Trigonal Ag2W3O9 from first principles

Ag2W3O9 was built from Na2W3O9 (P-3m1) by replacing Na by Ag.

Method
Structure relaxed by PBEsol in the program VASP. Relaxed separately: the machine-learned potential PET-OMAD-S.

Computing times, on virtual CPUs of a shared server
Method | k-points | One run
PBEsol (VASP) | 6×6×5 | 4.2 min on 1 CPU
PET-OMAD-S | n/a | under 1 s on 1 CPU
One run is the wall time to compute the 14-atom cell from scratch, at fixed geometry with those k-points, plus any analysis of its bands, orbitals and charges, which differs between methods.

A machine-learned potential finds that this structure, once disturbed, distorts and gains at least 16 meV per atom. The density of states is a broadened average over interpolated bands, and can be 20% or more from the value at the Fermi level itself.

Properties
Property | Method and value
Formation energy (eV/atom) | PBEsol gives −1.728
Volume per atom (Å³) | PBEsol gives 12.37, PET-OMAD-S gives 12.38
Bulk modulus (GPa) | PET-OMAD-S gives 235
Density of states within 0.4 eV of E_F (states/eV per atom) | PBEsol gives 0.18

It has no band gap in PBEsol, and the states at the Fermi level are mainly W d.

Stability
At 0 K, PET-OMAD-S finds no imaginary vibration in a supercell of 56 atoms.

Structure
data_Ag2W3O9
_symmetry_space_group_name_H-M 'P-3m1'
_symmetry_Int_Tables_number 164
_cell_length_a 5.47
_cell_length_b 5.47
_cell_length_c 6.686
_cell_angle_alpha 90
_cell_angle_beta 90
_cell_angle_gamma 120
loop_
_atom_site_label
_atom_site_fract_x
_atom_site_fract_y
_atom_site_fract_z
O1 0.1674 0.3348 0.3345
O2 0 0.5 0
Ag1 0.6667 0.3333 0.3325
W1 0 0 0.5
W2 0.3333 0.6667 0.1631